Hexagonal La2GeMoN4 from first principles

La2GeMoN4 was derived from La2TiMoN4 (P-6m2; itself made from ScTaN2 by substitution) by replacing Ti by Ge.

Method
The geometry is from PBEsol (VASP, 520 eV cutoff) under symmetry constraints. Values from the machine-learned potential PET-MAD-S 1.6, LAK (VASP) and PBE (Quantum ESPRESSO) follow a separate relaxation.

Computing times, on virtual CPUs of a shared server
Method | k-points | One run
PBEsol (VASP) | 13×13×3 | not given
PBE (Quantum ESPRESSO) | 13×13×3 | 70 s on 4 CPUs
LAK (VASP) | 13×13×3 | not given
PET-MAD-S 1.6 | n/a | under 1 s on 1 CPU
One run is the wall time to compute the 8-atom cell from scratch, at fixed geometry with those k-points, plus any analysis of its bands, orbitals and charges, which differs between methods.

A machine-learned potential finds that this structure, once disturbed, distorts and gains at least 277 meV per atom. The density of states is a broadened average over interpolated bands, and can be 20% or more from the value at the Fermi level itself. The orbitals' densities at the program's own Fermi level add up to more than the PBEsol density of states. Two such values in three are over 10% too low, and some by half.

Properties
Method | Formation energy (eV/atom) | Volume per atom (Å³) | Density of states at E_F (states/eV per atom)
PBEsol | −0.501 | 13.84 | 0.29
PET-MAD-S 1.6 | −0.478 | 14.15 | n/a
LAK | −0.366 | 15.17 | 0.14
PBE | n/a | 14.56 | 0.26

It has no band gap in PBEsol. In GPAW, PBEsol gives a formation energy of −0.457 eV/atom.

Stability
At 0 K, PET-MAD-S 1.6 finds it unstable, with imaginary vibration at the zone centre (down to 38i cm⁻¹).

Structure
{"space_group": "P-6m2 (No. 187)", "abc_angstrom": [3.284, 3.284, 11.85], "angles": [90, 90, 120], "sites": [["N", "2i", 0.6667, 0.3333, 0.129], ["N", "2h", 0.3333, 0.6667, 0.4004], ["Ge", "1c", 0.3333, 0.6667, 0], ["Mo", "1f", 0.6667, 0.3333, 0.5], ["La", "2g", 0, 0, 0.2485]]}